Computed properties of Ca2NiVO6 (P4/mmm)

This crystal was built from Ca2CoVO6 (P4/mmm; itself made from SrCoO3 by substitution) by replacing Co by Ni.

VASP relaxed the cell in PBE, with PBE PAW potentials (O, Ca_sv, V_sv, Ni), a 520 eV cutoff, Gaussian smearing of 0.1 eV. A copy was also relaxed with the machine-learned potential SevenNet-0.

Computing times, on virtual CPUs of a shared server
Method | k-points | One run
PBE (VASP) | 8×8×4 | 1.8 min on 2 CPUs
SevenNet-0 | n/a | under 1 s on 1 CPU
One run is the wall time to compute the 10-atom cell from scratch, at fixed geometry with those k-points, plus any analysis of its bands, orbitals and charges, which differs between methods.

A machine-learned potential finds that this structure, once disturbed, distorts and gains at least 69 meV per atom. The density of states is a broadened average over interpolated bands, and can be 20% or more from the value at the Fermi level itself. The orbitals' densities at the program's own Fermi level add up to more than the PBE density of states. Two such values in three are over 10% too low, and some by half. The properties listed below are for a state with no moment on Ni.

The crystal is tetragonal (P4/mmm). Its primitive cell in POSCAR format:
Ca2NiVO6
1.0
3.8178 0 0
0 3.8178 0
0 0 7.4076
O Ca V Ni
6 2 1 1
Direct
0 0.5 0
0.5 0 0
0 0 0.2533
0 0.5 0.5
0.5 0 0.5
0 0 0.7467
0.5 0.5 0.2239
0.5 0.5 0.7761
0 0 0.5
0 0 0

Property | PBE | SevenNet-0
Formation energy (eV/atom) | −2.218 | n/a
Volume per atom (Å³) | 10.80 | 11.11
Bulk modulus (GPa) | n/a | 128
Density of states at E_F (states/eV per atom) | 0.14 | n/a

It has no band gap in PBE, and the states at the Fermi level are mainly Ni d, O p and V d.

At 0 K, SevenNet-0 finds it unstable, with imaginary vibration at the zone centre (down to 207i cm⁻¹).